CaIrB (C2/m)

The starting structure is a calculated one from the Alexandria database (agm003605078).

Method
The geometry is from r2SCAN (our DFT code, 500 eV cutoff) under symmetry constraints. Single-point runs followed with the hybrid HSE06 (our DFT code). Values from PBEsol (our DFT code) follow a separate relaxation.

Computing times, on virtual CPUs of a shared AMD EPYC server
Method | k-points | One run
r2SCAN (our DFT code) | 6×6×5 | 95 s on 1 CPU
r2SCAN (VASP) | 6×6×5 | not given
PBEsol (our DFT code) | 6×6×5 | 68 s on 1 CPU
r2SCAN+SOC (our DFT code) | 6×6×5 | 80 s on 4 CPUs
TASK (VASP) | 6×6×5 | not given
HSE06 (our DFT code) | 6×6×5 | 56 s on 6 CPUs
One run is the wall time to compute the 12-atom cell from scratch, at fixed geometry with those k-points, plus any analysis of its bands, orbitals and charges, which differs between methods.

HSE06 tends to make a metal's bands too wide and its moments too large, so a GGA is often nearer to measurement. The density of states is a broadened average over interpolated bands, and can be 20% or more from the value at the Fermi level itself.

Properties
Property | Method and value
Formation energy (eV/atom) | r2SCAN gives −0.640, PBEsol gives −0.498
Volume per atom (Å³) | r2SCAN gives 17.94, PBEsol gives 17.62
Bulk modulus (GPa) | PBEsol gives 103
Density of states within 0.4 eV of E_F (states/eV per atom) | r2SCAN gives 0.26, HSE06 gives 0.20, PBEsol gives 0.29
Shear modulus (GPa) | PBEsol gives 24
Debye temperature from elasticity (K) | PBEsol gives 231
Highest phonon at Γ (cm⁻¹) | PBEsol gives 874

It has no band gap in r2SCAN. It has none in HSE06 either.

Stability
At 0 K, PBEsol finds no imaginary vibration at the zone centre. The machine-learned potential PET-OMAD-S relaxes the crystal into a higher symmetry, or very nearly so.

Structure
data_CaIrB
_symmetry_space_group_name_H-M 'C2/m'
_symmetry_Int_Tables_number 12
_cell_length_a 6.987
_cell_length_b 8.903
_cell_length_c 6.923
_cell_angle_alpha 90
_cell_angle_beta 90.58
_cell_angle_gamma 90
loop_
_atom_site_label
_atom_site_fract_x
_atom_site_fract_y
_atom_site_fract_z
B1 0.1379 0 0.6762
B2 0.3314 0 0.1447
Ca1 0 0.1847 0
Ca2 0 0.3019 0.5
Ir1 0.1477 0 0.3696
Ir2 0.6347 0 0.1441